Relaxed structures: RhPtPd4

Films of RhPtPd4 with (001) faces were cut to different thicknesses. Each has the bulk's composition, and bare surfaces. Indices refer to the conventional cell of the ordered crystal (C2/m). The in-plane lattice was held at the bulk's, and all atoms relaxed.

RhPtPd4 (C2/m), relaxed in PBEsol:
{"group": "C2/m", "cell": {"a": 10.225, "b": 8.125, "c": 4.719, "beta": 117.34}, "sites": [["Pd", "8j", 0.1241, 0.1641, 0.4617], ["Pd", "8j", 0.126, 0.3331, 0.9635], ["Pt", "4i", 0.1267, 0.5, 0.4693], ["Rh", "4i", 0.1226, 0, 0.9669]]}

The (001) surface of RhPtPd4 (C2/m), 4.2 Å film, relaxed in r2SCAN:
12
Lattice="6.5779 -0.0112 0 -1.5044 6.4035 0 0 0 16.9342" pbc="T T F"
Pd -0.202 3.585 7.25
Pd 1.536 5.775 7.25
Pt 4.865 1.348 7.415
Pd 1.927 1.855 7.461
Pd 3.704 4.094 7.461
Rh -1.181 6.147 7.703
Rh 1.601 3.939 9.231
Pd -0.003 1.827 9.473
Pt 3.637 2.323 9.519
Pd 3.294 5.98 9.473
Pd 2.126 0.097 9.684
Pd 5.462 4.3 9.684

The (001) surface of RhPtPd4 (C2/m), 4.2 Å film, relaxed in PBEsol:
12
Lattice="6.5299 0.0037 0 -1.479 6.3603 0 0 0 16.9342" pbc="T T F"
Pd -0.179 3.56 7.265
Pd 1.543 5.73 7.265
Pt 4.814 1.366 7.388
Pd 1.941 1.849 7.49
Pd 3.691 4.053 7.49
Rh -1.16 6.107 7.694
Rh 1.599 3.917 9.24
Pd -0.023 1.814 9.444
Pd 3.279 5.974 9.444
Pt 3.635 2.302 9.546
Pd 2.098 0.103 9.669
Pd 5.427 4.298 9.669

The (001) surface of RhPtPd4 (C2/m), 8.4 Å film, relaxed in r2SCAN:
24
Lattice="6.5779 -0.0112 0 -1.5044 6.4035 0 0 0 21.1246" pbc="T T F"
Pd -0.144 3.588 7.26
Pd 1.547 5.718 7.26
Pt 4.799 1.401 7.35
Pd 2.006 1.849 7.493
Pd 3.728 4.019 7.493
Rh -1.172 6.14 7.606
Rh 1.579 3.957 9.336
Pd -0.069 1.813 9.378
Pd 3.292 6.048 9.378
Pt 3.676 2.292 9.625
Pd 2.042 0.086 9.68
Pd 5.454 4.384 9.68
Pd 1.596 2.236 11.445
Pd 3.258 4.33 11.445
Pt 6.541 0.018 11.5
Pd 3.708 0.508 11.746
Pd 5.42 2.666 11.746
Rh 0.556 4.768 11.789
Rh 3.306 2.585 13.519
Pd 1.633 0.472 13.632
Pd 4.984 4.695 13.632
Pt 5.418 0.909 13.774
Pd 0.588 3.007 13.864
Pd 2.278 5.137 13.864

The (001) surface of RhPtPd4 (C2/m), 8.4 Å film, relaxed in PBEsol:
24
Lattice="6.5299 0.0037 0 -1.479 6.3603 0 0 0 21.1246" pbc="T T F"
Pd -0.136 3.566 7.283
Pd 1.548 5.687 7.283
Pt 4.763 1.406 7.354
Pd 2.004 1.841 7.543
Pd 3.713 3.994 7.543
Rh -1.145 6.095 7.63
Rh 1.577 3.934 9.335
Pd -0.071 1.803 9.371
Pd 3.278 6.024 9.371
Pd 2.034 0.086 9.695
Pt 3.669 2.274 9.654
Pd 5.429 4.364 9.695
Pd 1.584 2.229 11.43
Pd 3.24 4.315 11.43
Pt 6.478 0.045 11.471
Pd 3.689 0.512 11.754
Pd 5.39 2.655 11.754
Rh 0.561 4.741 11.789
Rh 3.284 2.58 13.494
Pd 1.613 0.475 13.581
Pd 4.955 4.685 13.581
Pt 5.384 0.913 13.771
Pd 0.591 2.988 13.841
Pd 2.275 5.11 13.841

The (001) surface of RhPtPd4 (C2/m), 12.6 Å film, relaxed in r2SCAN:
36
Lattice="6.5779 -0.0112 0 -1.5044 6.4035 0 0 0 25.3151" pbc="T T F"
Pt 4.433 1.691 6.729
Pd -0.437 3.81 6.683
Pd 1.264 5.953 6.683
Pd 2.236 1.71 8.183
Pd 3.916 3.827 8.183
Rh -0.823 5.863 8.319
Pd -0.338 2.001 8.638
Rh 1.286 4.189 8.627
Pd 3.048 6.267 8.638
Pt 4.03 2.011 10.377
Pd -0.839 4.149 10.391
Pd 0.842 6.267 10.391
Pt 6.203 0.287 10.703
Pd 1.317 2.459 10.72
Pd 2.978 4.551 10.72
Pd 4.034 0.272 12.491
Pd 5.724 2.402 12.491
Rh 0.878 4.512 12.548
Pd 1.319 0.689 12.824
Rh 2.97 2.852 12.767
Pd 4.702 4.951 12.824
Pt 5.728 0.663 14.612
Pd 0.871 2.813 14.595
Pd 2.532 4.906 14.595
Pd 3.007 1.097 14.924
Pd 4.688 3.215 14.924
Pt -0.181 5.354 14.938
Pd 0.8 1.097 16.677
Rh 2.562 3.176 16.688
Pd 4.187 5.364 16.677
Rh 4.672 1.502 16.997
Pd -0.067 3.538 17.132
Pd 1.613 5.654 17.132
Pd 2.585 1.411 18.633
Pd 4.286 3.555 18.633
Pt -0.585 5.674 18.587

The (001) surface of RhPtPd4 (C2/m), 12.6 Å film, relaxed in PBEsol:
36
Lattice="6.5299 0.0037 0 -1.479 6.3603 0 0 0 25.3151" pbc="T T F"
Pd -0.422 3.775 6.74
Pd 1.279 5.918 6.74
Pt 4.416 1.681 6.777
Pd 2.231 1.696 8.226
Pd 3.905 3.806 8.226
Rh -0.816 5.834 8.339
Pd -0.328 1.986 8.681
Rh 1.298 4.157 8.676
Pd 3.042 6.232 8.681
Pt 4.003 2.009 10.384
Pd -0.826 4.123 10.394
Pd 0.848 6.233 10.394
Pt 6.16 0.297 10.735
Pd 1.318 2.44 10.753
Pd 2.974 4.527 10.753
Pd 3.999 0.285 12.481
Pd 5.681 2.404 12.481
Rh 0.869 4.496 12.519
Pd 1.317 0.682 12.834
Rh 2.968 2.831 12.796
Pd 4.686 4.926 12.834
Pt 5.686 0.674 14.58
Pd 0.863 2.801 14.562
Pd 2.519 4.887 14.562
Pd 2.99 1.095 14.921
Pd 4.664 3.204 14.921
Pt -0.166 5.318 14.931
Pd 0.795 1.095 16.634
Rh 2.54 3.171 16.639
Pd 4.165 5.341 16.634
Rh 4.653 1.493 16.976
Pd -0.068 3.521 17.089
Pd 1.606 5.631 17.089
Pt -0.579 5.646 18.538
Pd 2.559 1.409 18.575
Pd 4.259 3.552 18.575
